Computed properties of Pd4Cu2InGa (I4/mmm)

Pd4Cu2InGa was built from Pt2CuGa (P4/mmm) by replacing 50% of the Ga by In in an ordered pattern, then replacing Pt by Pd.

The geometry is from r2SCAN (VASP, 500 eV cutoff) under symmetry constraints. Values from the machine-learned potential PET-OMat-S and LAK (VASP) follow a separate relaxation.

Computing times, on virtual CPUs of a shared Intel Xeon server
Method | k-points | One run
r2SCAN (VASP) | 8×8×8 | 3.7 min on 6 CPUs
OFR2 (VASP) | 8×8×8 | 4.9 min on 2 CPUs
LAK (VASP) | 8×8×8 | 3.3 min on 12 CPUs
HSE06 (VASP) | 6×6×6 | 24 min on 16 CPUs
PET-OMat-S | n/a | under 1 s on 1 CPU
One run is the wall time to compute the 8-atom cell from scratch, at fixed geometry with those k-points, plus any analysis of its bands, orbitals and charges, which differs between methods. HSE06 (VASP) takes its exact exchange from every second k-point along each axis.

Optical values are for the mean permittivity over polarisations, from direct transitions, broadened by 0.1 eV or more, and lack excitons, local fields and phonons. They have a k-mesh of their own (12×12×12), which can leave them a few per cent off. Free electrons have Gaussian fillings of 0.2 eV here, and an assumed damping of 0.1 eV. In tests on known metals, the reflectance of orange or red light was typically 5 points off, but up to 30 in coloured ones such as copper and gold. In tests on known crystals, the index and extinction at 193 nm were typically 0.1 off, and at times 0.6. The density of states is a broadened average over interpolated bands, and can be 20% or more from the value at the Fermi level itself.

data_Pd4Cu2InGa
_symmetry_space_group_name_H-M 'I4/mmm'
_symmetry_Int_Tables_number 139
_cell_length_a 5.696
_cell_length_b 5.696
_cell_length_c 7.197
_cell_angle_alpha 90
_cell_angle_beta 90
_cell_angle_gamma 90
loop_
_atom_site_label
_atom_site_fract_x
_atom_site_fract_y
_atom_site_fract_z
Cu1 0 0.5 0
In1 0 0 0
Ga1 0 0 0.5
Pd1 0.25 0.25 0.25

Formation energy (eV/atom): r2SCAN gives −0.433, PET-OMat-S gives −0.417, LAK gives −0.390
Volume per atom (Å³): r2SCAN gives 14.59, PET-OMat-S gives 14.99, LAK gives 15.63
Reflectance at 589 nm (%): r2SCAN gives 60.8
Refractive index at 589 nm: r2SCAN gives 2.54
Extinction coefficient at 193 nm: r2SCAN gives 1.68
Bulk modulus (GPa): PET-OMat-S gives 141
Density of states at E_F (states/eV per atom): r2SCAN gives 0.21, LAK gives 0.22

It has no band gap in r2SCAN. It has none in HSE06 either.

At 0 K, PET-OMat-S finds no imaginary vibration in a supercell of 64 atoms.